Relaxed structures: CsMnVCl6

Films of CsMnVCl6 with (11-20) faces were cut to different thicknesses. Each has the bulk's composition, and bare surfaces. The in-plane lattice was held at the bulk's, and all atoms relaxed.

The (11-20) surface of CsMnVCl6 (P312), 6.3 Å film, spin-polarized, relaxed in r2SCAN:
18
Lattice="7.8583 0 0 0 11.0848 0 0 0 18.6084" pbc="T T F"
Cl 2.364 8.161 6.168
Cl 2.578 3.482 6.745
Cl 4.815 10.882 7.713
Cl 1.559 11.053 7.692
V 3.171 9.268 7.898
Mn 3.269 1.733 8.021
Cs 0.405 5.75 7.982
Cl 4.955 7.604 8.224
Cl 5.625 3.033 8.755
Cl 2.233 8.576 9.853
Cl 2.903 2.062 10.384
Cs 7.454 0.207 10.627
Mn 4.59 7.276 10.588
V 4.687 3.726 10.71
Cl 3.043 5.34 10.895
Cl 6.3 5.51 10.916
Cl 5.28 9.024 11.863
Cl 5.494 2.619 12.441

The (11-20) surface of CsMnVCl6 (P312), 6.3 Å film, spin-polarized, relaxed in PBEsol:
18
Lattice="7.7259 0 0 0 10.9401 0 0 0 18.6084" pbc="T T F"
Cl 2.29 8.057 6.22
Cl 2.5 3.401 6.76
Cl 4.729 10.755 7.695
Cl 1.518 10.906 7.743
V 3.114 9.153 7.929
Cs 0.443 5.673 8.018
Mn 3.206 1.711 8.051
Cl 4.874 7.521 8.229
Cl 5.518 2.992 8.733
Cl 2.208 8.462 9.876
Cl 2.852 2.051 10.379
Cs 7.283 0.203 10.591
Mn 4.52 7.181 10.558
V 4.612 3.683 10.68
Cl 2.996 5.285 10.913
Cl 6.208 5.436 10.866
Cl 5.226 8.871 11.849
Cl 5.436 2.587 12.389

The (11-20) surface of CsMnVCl6 (P312), 9.5 Å film, spin-polarized, relaxed in r2SCAN:
27
Lattice="7.8583 0 0 0 11.0848 0 0 0 21.7666" pbc="T T F"
Cl 4.725 8.202 6.043
Cl 2.329 3.415 6.476
Cl 2.633 10.879 6.726
Cs 7.791 5.585 7.599
Mn 3.454 1.874 7.745
V 4.161 9.413 7.79
Cl 5.432 0.167 8.272
Cl 5.082 3.526 8.8
Cl 2.474 8.624 9.144
Cl 5.646 8.017 9.238
Cl 2.444 1.881 9.986
Cl 2.473 5.327 10.142
V 3.929 3.573 10.883
Mn 3.929 7.24 10.883
Cs 0 10.551 10.883
Cl 5.385 5.327 11.625
Cl 5.415 1.881 11.781
Cl 2.213 8.017 12.529
Cl 5.384 8.624 12.623
Cl 2.776 3.526 12.966
Cl 2.427 0.167 13.494
Mn 4.405 1.874 14.022
V 3.697 9.413 13.976
Cs 0.068 5.585 14.167
Cl 5.226 10.879 15.041
Cl 5.53 3.415 15.29
Cl 3.133 8.202 15.724

The (11-20) surface of CsMnVCl6 (P312), 9.5 Å film, spin-polarized, relaxed in PBEsol:
27
Lattice="7.7259 0 0 0 10.9401 0 0 0 21.7666" pbc="T T F"
Cl 4.665 8.14 6.095
Cl 2.212 3.317 6.513
Cl 2.612 10.74 6.796
Cs 7.642 5.405 7.737
Mn 3.356 1.865 7.813
V 4.125 9.304 7.848
Cl 5.364 0.187 8.301
Cl 4.964 3.471 8.783
Cl 2.45 8.528 9.175
Cl 5.566 7.934 9.255
Cl 2.363 1.859 10.006
Cl 2.404 5.282 10.179
V 3.863 3.528 10.883
Mn 3.863 7.14 10.883
Cs 0 10.429 10.883
Cl 5.322 5.282 11.588
Cl 5.362 1.859 11.761
Cl 2.16 7.934 12.512
Cl 5.276 8.528 12.592
Cl 2.762 3.471 12.984
Cl 2.362 0.187 13.465
V 3.601 9.304 13.918
Mn 4.37 1.865 13.954
Cs 0.084 5.405 14.03
Cl 5.114 10.74 14.971
Cl 5.513 3.317 15.254
Cl 3.061 8.14 15.672

The (11-20) surface of CsMnVCl6 (P312), 12.6 Å film, spin-polarized, relaxed in r2SCAN:
36
Lattice="7.8583 0 0 0 11.0848 0 0 0 24.9247" pbc="T T F"
Cl 2.762 7.883 6.333
Cl 2.256 3.456 6.384
Cl 1.622 10.961 7.255
Cl 4.826 11.071 7.505
Mn 3.13 1.856 7.743
Cs 7.814 5.616 7.698
V 3.3 9.364 7.873
Cl 5.161 7.977 8.744
Cl 5.131 3.234 8.823
Cl 2.22 8.924 9.827
Cl 2.338 2.011 10.04
Cl 2.609 5.41 9.969
Cs 7.311 0.014 10.056
V 3.942 3.647 10.844
Mn 4.027 7.302 10.882
Cl 5.48 5.386 11.52
Cl 5.265 1.991 11.97
Cl 5.189 9.202 12.05
Cl 2.669 3.659 12.875
Cl 2.594 7.534 12.955
Cl 2.379 10.929 13.404
Mn 3.831 1.76 14.043
V 3.916 9.19 14.081
Cs 0.548 5.557 14.868
Cl 5.52 7.553 14.885
Cl 5.249 10.952 14.956
Cl 5.638 3.381 15.098
Cl 2.727 8.777 16.102
Cl 2.698 2.435 16.181
V 4.558 3.822 17.052
Cs 0.044 0.073 17.226
Mn 4.728 7.398 17.182
Cl 3.033 5.529 17.42
Cl 6.236 5.418 17.67
Cl 5.602 8.999 18.541
Cl 5.096 2.341 18.592

The (11-20) surface of CsMnVCl6 (P312), 12.6 Å film, spin-polarized, relaxed in PBEsol:
36
Lattice="7.7259 0 0 0 10.9401 0 0 0 24.9247" pbc="T T F"
Cl 2.745 7.842 6.36
Cl 2.215 3.382 6.505
Cl 1.634 10.838 7.345
Cl 4.782 10.922 7.567
Mn 3.139 1.846 7.854
Cs 7.659 5.438 7.866
V 3.266 9.248 7.934
Cl 5.063 7.871 8.784
Cl 5.075 3.179 8.854
Cl 2.174 8.792 9.844
Cl 2.594 5.351 9.989
Cs 7.21 0.032 10.099
Cl 2.323 1.983 10.104
V 3.906 3.599 10.894
Mn 3.964 7.196 10.917
Cl 5.429 5.338 11.516
Cl 5.194 1.945 11.993
Cl 5.058 9.129 12.007
Cl 2.668 3.659 12.918
Cl 2.532 7.415 12.931
Cl 2.297 10.808 13.408
Mn 3.762 1.726 14.008
V 3.82 9.069 14.03
Cs 0.515 5.502 14.826
Cl 5.403 7.453 14.82
Cl 5.132 10.821 14.936
Cl 5.551 3.322 15.08
Cl 2.663 2.401 16.141
Cl 2.651 8.649 16.071
V 4.46 3.778 16.99
Mn 4.586 7.316 17.071
Cs 0.067 10.908 17.058
Cl 2.944 5.452 17.358
Cl 6.091 5.368 17.58
Cl 5.511 8.852 18.42
Cl 4.981 2.372 18.564
